Tetragonal VAu from first principles

VAu was built from VRh (P4/mmm) by replacing Rh by Au. Relaxed with r2SCAN (GPAW) in place of r2SCAN (VASP), this cell has proportions that differ by 3%, so its geometry is uncertain.

Method
r2SCAN: meta-GGA DFT (VASP), gave the structure
PBEsol: plane-wave DFT (VASP), relaxed for itself
RPA@r2SCAN: random-phase approximation (VASP), at the r2SCAN geometry

Computing times, on virtual CPUs of a shared Intel Xeon server
Method | k-points | One run
r2SCAN (VASP) | 15×15×11 | not given
r2SCAN (GPAW) | 15×15×11 | 1.7 min on 2 CPUs
PBEsol (VASP) | 15×15×11 | not given
M11-L (VASP) | 15×15×11 | not given
SCAN (GPAW) | 15×15×11 | 50 s on 4 CPUs
RPA@r2SCAN (VASP) | n/a | not given
PBEsol+DMFT (w2dynamics) | 20×20×14 | not given
One run is the wall time to compute the 2-atom cell from scratch, at fixed geometry with those k-points, plus any analysis of its bands, orbitals and charges, which differs between methods. The RPA's time for a cell covers about twenty starts of its program, on the primitive cell and several k-meshes, which count as one run. DMFT's k-points and times are for primitive cells, which can have fewer atoms, and one run covers its bands and all the iterations of its loop.

Bulk VAu was computed without spin, since parallel spins gain little or nothing in it. At its relaxed geometry under PBEsol, an antiparallel start keeps its moments and ends about 10 meV per magnetic atom lower, which may be the k-mesh's error, so whether it is magnetic is left open. The RPA's numerical error is about 5 meV per atom in a crystal with a clear gap and 15 in one without, or at times three times that, so it doesn't resolve smaller differences. The density of states is a broadened average over interpolated bands, and can be 20% or more from the value at the Fermi level itself.

Properties
Property | Method and value
Formation energy (eV/atom) | r2SCAN gives 0.059, PBEsol gives 0.030, RPA@r2SCAN gives 0.035
Volume per atom (Å³) | r2SCAN gives 15.21, PBEsol gives 14.84
Bulk modulus (GPa) | r2SCAN gives 193, PBEsol gives 202
Density of states at E_F (states/eV per atom) | r2SCAN gives 1.23, PBEsol gives 1.25

It has no band gap in r2SCAN, and the states at the Fermi level are mainly V d. The hybrid M06-SX in the program VASP has no result, as it failed a test of convergence. The hybrid HSE06 in the program VASP has no result, as it failed a test of convergence. Dynamical mean-field theory (PBEsol+DMFT in w2dynamics; U = 4.9 eV and J = 0.64 eV on V d) describes the paramagnet at 600 K. Such results depend on U and J. The paramagnet is a metal whose quasiparticles are damped, so its mass enhancement is rough. It has a mass enhancement of 2.1 and unscreened d moments of up to 1.2 μB.

Stability
At 0 K, PBEsol finds no imaginary vibration at the zone centre, though the machine-learned potential PET-OMat-S finds it unstable, with imaginary vibration in a supercell of 64 atoms (down to 25i cm⁻¹). In r2SCAN it is unstable against its elements.

Structure
The crystal is tetragonal (P4/mmm). Its primitive cell in JSON:
{"lattice_angstrom": [[2.7245, 0.0, 0.0], [0.0, 2.7245, 0.0], [0.0, 0.0, 4.0992]], "species": ["V", "Au"], "fractional": [[0.0, 0.0, 0.0], [0.5, 0.5, 0.5]]}